Relaxed structures: PtPdGeSi

One point defect at a time was put into PtPdGeSi: Si vacancy (next to 2 Pd and 4 Pt); Ge vacancy (next to 2 Pd, 4 Pt and 2 Si); Ge vacancy (next to 4 Pd, 2 Pt and 2 Si). The perfect cell has 32 atoms. Its lattice was held, and the atoms relaxed.

PtPdGeSi (Pm), relaxed in LDA:
{"group": "Pm", "cell": {"a": 5.65, "b": 3.544, "c": 6.015, "beta": 90.01}, "sites": [["Ge", "1a", 0.6839, 0, 0.9198], ["Ge", "1b", 0.816, 0.5, 0.4174], ["Pd", "1a", 0.0138, 0, 0.1939], ["Pd", "1a", 0.4927, 0, 0.3055], ["Pt", "1b", 0.0068, 0.5, 0.8118], ["Pt", "1b", 0.4862, 0.5, 0.6864], ["Si", "1a", 0.1836, 0, 0.5839], ["Si", "1b", 0.317, 0.5, 0.0813]]}

A neutral Si vacancy (next to 2 Pd and 4 Pt) in PtPdGeSi (Pm), 32-atom cell, relaxed in LDA:
31
Lattice="-5.6493 0 6.0142 5.65 0 6.0149 5.6497 7.0889 0.0003" pbc="T T T"
Pt 2.726 1.832 1.875
Pt 2.787 5.327 1.879
Si 1.035 3.503 2.502
Ge -0.932 1.673 3.448
Ge 4.718 5.416 3.448
Ge 4.575 1.767 3.498
Pd -2.853 0 4.201
Pd 2.755 0 4.179
Pd 2.786 3.569 4.189
Pd 0.064 3.53 4.817
Pd 5.714 3.558 4.818
Pd 0.009 0 4.968
Si 1.761 1.748 5.479
Si 7.411 5.341 5.479
Si 1.784 5.33 5.572
Ge 3.889 0 6.472
Ge -1.771 3.533 6.493
Ge 3.879 3.556 6.493
Ge -1.84 0 6.596
Pt 5.635 1.795 7.119
Pt -0.015 5.294 7.119
Pt 0.073 1.8 7.176
Pt 5.723 5.289 7.176
Pt 2.787 1.762 7.894
Pt 2.726 5.257 7.89
Si 1.066 0 8.521
Si 1.035 3.586 8.517
Ge 4.576 5.321 9.513
Pd 2.786 3.52 10.203
Pd 0.096 0 10.847
Si 1.784 1.759 11.586

A neutral Ge vacancy (next to 2 Pd, 4 Pt and 2 Si) in PtPdGeSi (Pm), 32-atom cell, relaxed in LDA:
31
Lattice="-5.6493 0 6.0142 5.65 0 6.0149 5.6497 7.0889 0.0003" pbc="T T T"
Pt 2.735 1.668 1.857
Pt 2.777 5.274 1.861
Si 1.024 0 2.523
Si 1.081 3.519 2.491
Ge 4.608 1.76 3.464
Ge -1.075 1.745 3.556
Ge 4.575 5.344 3.556
Pd -2.922 0 4.112
Pd 2.807 0 4.191
Pd 2.781 3.535 4.193
Pd 5.722 3.537 4.837
Pd 0.072 3.552 4.837
Pd 0.068 0 4.859
Si 1.763 1.764 5.53
Si 7.413 5.325 5.53
Si -3.791 1.694 5.565
Si 1.859 5.395 5.565
Ge 3.867 0 6.507
Ge -1.787 3.466 6.508
Ge 3.862 3.623 6.508
Pt 0.034 1.811 7.17
Pt 5.692 1.78 7.156
Pt 0.043 5.309 7.156
Pt 5.683 5.278 7.17
Pt 2.777 1.815 7.875
Pt 2.736 5.421 7.872
Si 1.008 0 8.455
Si 1.081 3.57 8.505
Ge 4.608 5.329 9.479
Pd 2.782 3.554 10.207
Pd 0.06 0 10.863

A neutral Ge vacancy (next to 4 Pd, 2 Pt and 2 Si) in PtPdGeSi (Pm), 32-atom cell, relaxed in LDA:
31
Lattice="-5.6493 0 6.0142 5.65 0 6.0149 5.6497 7.0889 0.0003" pbc="T T T"
Pt 2.781 1.772 1.861
Pt 2.759 5.31 1.871
Si 1.051 0.015 2.498
Si 1.051 3.529 2.498
Ge -1.038 1.772 3.505
Ge 4.601 5.225 3.513
Pd 2.764 3.555 4.18
Pd 2.797 7.08 4.178
Pd 8.414 7.079 4.18
Pd 0.044 3.587 4.828
Pd 5.694 7.047 4.828
Pd 5.768 3.5 4.856
Si 1.781 1.772 5.482
Si 1.771 5.328 5.514
Si 7.42 5.306 5.515
Ge -1.752 0.023 6.534
Ge 3.862 0.01 6.454
Ge -1.752 3.521 6.534
Ge 3.862 3.534 6.454
Pt 5.661 1.772 7.147
Pt 0.075 1.772 7.153
Pt 0.049 5.318 7.162
Pt 5.698 5.315 7.162
Pt 2.759 1.772 7.899
Pt 2.759 5.323 7.886
Si 0.979 0.052 8.562
Si 0.979 3.493 8.562
Ge 4.602 5.408 9.528
Pd 2.797 3.554 10.193
Pd 0.119 0.044 10.871
Si 1.792 1.772 11.557
